Crystal record: InGa4Al3Sb6As2 (Pm)

This crystal was built from InGa4Al3As8 (Pm; itself made from GaAs by substitution) by replacing 75% of the As by Sb in an ordered pattern.

How was it computed?
We optimised the atoms and lattice with plane-wave PBEsol, keeping the symmetry. For comparison we relaxed it with the machine-learned potential PET-OMat-S.

Computing times, on virtual CPUs of a shared Intel Xeon (Granite Rapids) server
Method | k-points | One run
PBEsol | 4×7×2 | 3.6 min on 2 CPUs
PET-OMat-S | n/a | under 1 s on 1 CPU
One run is the wall time to compute the 16-atom cell from scratch, at fixed geometry with those k-points, plus any analysis of its bands, orbitals and charges, which differs between methods.

Where are the atoms?
The crystal is monoclinic (Pm). Its primitive cell in POSCAR format:
InGa4Al3Sb6As2
1.0
7.4296 0 -0.0089
0 4.287 0
-2.4934 0 13.9986
Al Ga As Sb In
3 4 2 6 1
Direct
0.0169 0.5 0.5055
0.7509 0.5 0.7572
0.4846 0.5 0.0031
0.0157 0 0.0049
0.2458 0.5 0.2361
0.2445 0 0.7418
0.7552 0 0.2508
0.1736 0 0.5652
0.1849 0.5 0.0604
0.4284 0.5 0.8114
0.6898 0 0.062
0.4317 0 0.3013
0.9468 0.5 0.3138
0.7028 0.5 0.569
0.9444 0 0.8169
0.484 0 0.5007

In has 1 As at 2.63 and 3 Sb at 2.76 to 2.79 Å.

What is known of its stability?
At 0 K, PET-OMat-S finds no imaginary vibration in a supercell of 32 atoms. Its PBEsol energy of mixing from InGa4Al3As8 and InGa4Al3Sb8 in the Pm structure is +15 meV/atom.

What does the calculation predict?
Band gap (eV): PBEsol gives 0.04
Formation energy (eV/atom): PBEsol gives −0.148, PET-OMat-S gives −0.177
Volume per atom (Å³): PBEsol gives 27.86, PET-OMat-S gives 29.15
Bulk modulus (GPa): PET-OMat-S gives 48

The PBEsol gap is so narrow that the bands may be crossed or inverted.